Crystal record: TaMoS3Te (P2/m)

The starting structure is that of MoS2 (P6_3/mmc), with 1/2 of the Mo replaced by Ta and 1/4 of the S replaced by Te in one ordered arrangement.

How was it computed?
The geometry is from r2SCAN+rVV10 (our DFT code, 500 eV cutoff) under symmetry constraints. Single-point runs followed with the hybrid HSE06 (our DFT code). Values from rVV10 (our DFT code) follow a separate relaxation.

Computing times, on virtual CPUs of a shared AMD EPYC server
Method | k-points | One run
r2SCAN+rVV10 (our DFT code) | 5×9×2 | 72 s on 1 CPU
r2SCAN+rVV10 (VASP) | 5×9×2 | not given
rVV10 (our DFT code) | 5×9×2 | 48 s on 1 CPU
r2SCAN+SOC (our DFT code) | 5×9×2 | 1.9 min on 2 CPUs
MS0 (VASP) | 5×9×2 | not given
HSE06 (our DFT code) | 5×9×2 | 69 s on 4 CPUs
One run is the wall time to compute the 12-atom cell from scratch, at fixed geometry with those k-points, plus any analysis of its bands, orbitals and charges, which differs between methods.

The formation energy's elemental references include the S8 molecule. HSE06 tends to make a metal's bands too wide and its moments too large, so a GGA is often nearer to measurement. The density of states is a broadened average over interpolated bands, and can be 20% or more from the value at the Fermi level itself.

Where are the atoms?
{"space_group": "P2/m (No. 10)", "abc_angstrom": [5.798, 3.218, 13.141], "angles": [90, 94.16, 90], "sites": [["S", "2n", 0.2847, 0.5, 0.6521], ["S", "2n", 0.6835, 0.5, 0.1131], ["S", "2m", 0.1768, 0, 0.1167], ["Mo", "2m", 0.1413, 0, 0.7669], ["Te", "2m", 0.2123, 0, 0.3894], ["Ta", "2n", 0.3748, 0.5, 0.2284]]}

What does the calculation predict?
Property | Method and value
Formation energy (eV/atom) | r2SCAN+rVV10 gives −0.938, rVV10 gives −0.824
Volume per atom (Å³) | r2SCAN+rVV10 gives 20.38, rVV10 gives 20.99
Bulk modulus (GPa) | rVV10 gives 48
Density of states within 0.4 eV of E_F (states/eV per atom) | r2SCAN+rVV10 gives 0.45, HSE06 gives 0.34, rVV10 gives 0.51
Shear modulus (GPa) | rVV10 gives 25

It has no band gap in r2SCAN+rVV10, and the states at the Fermi level are mainly Mo d and Ta d. It has none in HSE06 either.

What is known of its stability?
At 0 K, rVV10 finds no imaginary vibration at the zone centre.